Tetragonal La2Zn3AlGe4 from first principles

The starting structure is a calculated one from the Alexandria database (agm004511418).

How was it computed?
PBEsol: plane-wave DFT (our DFT code), gave the structure
PET-MAD-S 1.6: machine-learned potential, relaxed for itself
r2SCAN: meta-GGA DFT (our DFT code), relaxed for itself

Computing times, on virtual CPUs of a shared AMD EPYC server
Method | k-points | One run
PBEsol (our DFT code) | 7×7×3 | 26 s on 1 CPU
r2SCAN (our DFT code) | 7×7×3 | 28 s on 1 CPU
MVS (VASP) | 7×7×3 | not given
HSE06 (our DFT code) | 7×7×3 | 64 s on 6 CPUs
HISS (our DFT code) | 7×7×3 | 65 s on 6 CPUs
PET-MAD-S 1.6 | n/a | under 1 s on 1 CPU
One run is the wall time to compute the 10-atom cell from scratch, at fixed geometry with those k-points, plus any analysis of its bands, orbitals and charges, which differs between methods.

PBEsol: This metal's shear constants change too much with the k-mesh or smearing to give. The density of states is a broadened average over interpolated bands, and can be 20% or more from the value at the Fermi level itself.

Where are the atoms?
The crystal is tetragonal (P-4m2). Its primitive cell in JSON:
{"lattice_angstrom": [[0.0, -4.4996, 0.0], [4.4996, 0.0, 0.0], [0.0, 0.0, 9.7053]], "species": ["Al", "Zn", "Zn", "Zn", "Ge", "Ge", "Ge", "Ge", "La", "La"], "fractional": [[0.5, 0.5, 0.0], [0.0, 0.0, 0.0], [0.5, 0.0, 0.6221], [0.0, 0.5, 0.3779], [0.5, 0.5, 0.5], [0.0, 0.0, 0.5], [0.5, 0.0, 0.8728], [0.0, 0.5, 0.1272], [0.5, 0.0, 0.2564], [0.0, 0.5, 0.7436]]}

What does the calculation predict?
Formation energy (eV/atom): PBEsol gives −0.459, PET-MAD-S 1.6 gives −0.506, r2SCAN gives −0.468
Bulk modulus (GPa): PBEsol gives 79, PET-MAD-S 1.6 gives 76, r2SCAN gives 77
Density of states within 0.4 eV of E_F (states/eV per atom): PBEsol gives 0.37, r2SCAN gives 0.32

With 9×9×4 k-points in place of 7×7×3, PBEsol gives a density of states within 0.4 eV of E_F of 0.40 states/eV per atom.

What is known of its stability?
At 0 K, PBEsol finds no imaginary vibration at the zone centre.